Relaxed structures: In3PAsSb

In In3PAsSb, a fraction x of the Sb atoms was replaced by Bi. Every composition used one cell of 12 atoms with 2 of these sites, and the atoms and the lattice relaxed.

In3PAsSb (C2), relaxed in PBEsol (VASP):
{"group": "C2", "cell": {"a": 6.162, "b": 18.498, "c": 4.357, "beta": 134.99}, "sites": [["As", "2a", 0, 0.3392, 0], ["In", "2b", 0, 0.2579, 0.5], ["In", "2b", 0, 0.5718, 0.5], ["In", "2b", 0, 0.9204, 0.5], ["P", "2a", 0, 0.996, 0], ["Sb", "2a", 0, 0.6649, 0]]}

In3PAsBi (C2), relaxed in PBEsol (VASP):
{"group": "C2", "cell": {"a": 6.21, "b": 18.764, "c": 4.392, "beta": 134.99}, "sites": [["As", "2a", 0, 0.3408, 0], ["Bi", "2a", 0, 0.6649, 0], ["In", "2b", 0, 0.2612, 0.5], ["In", "2b", 0, 0.5685, 0.5], ["In", "2b", 0, 0.9203, 0.5], ["P", "2a", 0, 0.9943, 0]]}
